Relaxed structures: Mo2Se3Te

One point defect at a time was put into strained Mo2Se3Te: Se vacancy (site 3 of 3); Se-on-Te antisite. The perfect cell has 24 atoms. Its lattice was held, and the atoms relaxed.

A neutral Se vacancy (site 3 of 3) in Mo2Se3Te (P3m1), under -1.5% of biaxial strain in the (0001) plane, 24-atom cell, relaxed in PBE+D3(BJ):
{"group": "P3m1", "cell": {"a": 6.562, "c": 13.052}, "sites": [["Mo", "1a", 0, 0, 0.2542], ["Mo", "1c", "2/3", "1/3", 0.7368], ["Mo", "3d", 0, 0.5, 0.2551], ["Mo", "3d", 0.1597, 0.3194, 0.7391], ["Se", "1c", "2/3", "1/3", 0.1269], ["Se", "1c", "2/3", "1/3", 0.3834], ["Se", "3d", 0.0007, 0.5003, 0.6123], ["Se", "3d", 0.1661, 0.3322, 0.3831], ["Se", "3d", 0.1671, 0.3341, 0.1267], ["Te", "1a", 0, 0, 0.8899], ["Te", "3d", 0.0042, 0.5021, 0.8825]]}

A neutral Se-on-Te antisite in Mo2Se3Te (P3m1), under -1.5% of biaxial strain in the (0001) plane, 24-atom cell, relaxed in PBE+D3(BJ):
{"group": "P3m1", "cell": {"a": 6.562, "c": 13.052}, "sites": [["Mo", "1a", 0, 0, 0.2541], ["Mo", "1c", "2/3", "1/3", 0.7408], ["Mo", "3d", 0.0003, 0.5001, 0.2535], ["Mo", "3d", 0.1647, 0.3294, 0.7414], ["Se", "1a", 0, 0, 0.6119], ["Se", "1a", 0, 0, 0.8707], ["Se", "1c", "2/3", "1/3", 0.1258], ["Se", "1c", "2/3", "1/3", 0.3819], ["Se", "3d", 0.001, 0.5005, 0.6146], ["Se", "3d", 0.1661, 0.3321, 0.1254], ["Se", "3d", 0.1669, 0.3338, 0.382], ["Te", "3d", 0.0001, 0.5, 0.888]]}
